Relaxed structures: AuCuSn2

Films of AuCuSn2 with (11-20) faces were cut to different thicknesses. Each has the bulk's composition, and bare surfaces. The in-plane lattice was held at the bulk's, and all atoms relaxed.

The (11-20) surface of AuCuSn2 (P-3m1), 4.3 Å film, relaxed in PBE (GPAW):
8
Lattice="5.3475 0 0 0 7.4527 0 0 0 15.155" pbc="T T F"
Sn 4.181 1.432 6.348
Sn 1.167 6.02 6.348
Cu 0 3.726 6.907
Au 2.674 3.726 6.934
Cu 0 0 8.248
Au 2.674 0 8.221
Sn 1.167 2.294 8.807
Sn 4.181 5.159 8.807
